Sc2Ta2Al3 (P6/mmm)

The starting structure is that of Hf4Al3 (P6/mmm), with Hf replaced by equal parts of Sc and Ta in one ordered arrangement.

Method
PBEsol: plane-wave DFT (GPAW), gave the structure
PET-OMat-S: machine-learned potential, relaxed for itself

Computing times, on virtual CPUs of a shared server
Method | k-points | One run
PBEsol (GPAW) | 8×8×7 | 3.3 min on 2 CPUs
r2SCAN (VASP) | 8×8×7 | not given
PET-OMat-S | n/a | under 1 s on 1 CPU
One run is the wall time to compute the 7-atom cell from scratch, at fixed geometry with those k-points, plus any analysis of its bands, orbitals and charges, which differs between methods.

The density of states is a broadened average over interpolated bands, and can be 20% or more from the value at the Fermi level itself. The k-mesh alone can make changes of about 3% in the density of states, so its trend here is hardly resolved.

Properties
Formation energy (eV/atom): PBEsol gives −0.329, PET-OMat-S gives −0.315
Volume per atom (Å³): PBEsol gives 17.82, PET-OMat-S gives 18.36
Bulk modulus (GPa): PET-OMat-S gives 108
Density of states at E_F (states/eV per atom): PBEsol gives 0.58

It has no band gap in PBEsol, and the states at the Fermi level are mainly Ta d and Sc d.

Stability
At 0 K, PET-OMat-S finds no imaginary vibration in a supercell of 56 atoms.

Structure
{"space_group": "P6/mmm (No. 191)", "abc_angstrom": [5.23, 5.23, 5.265], "angles": [90, 90, 120], "sites": [["Al", "3f", 0, 0.5, 0], ["Sc", "2d", 0.3333, 0.6667, 0.5], ["Ta", "2e", 0, 0, 0.261]]}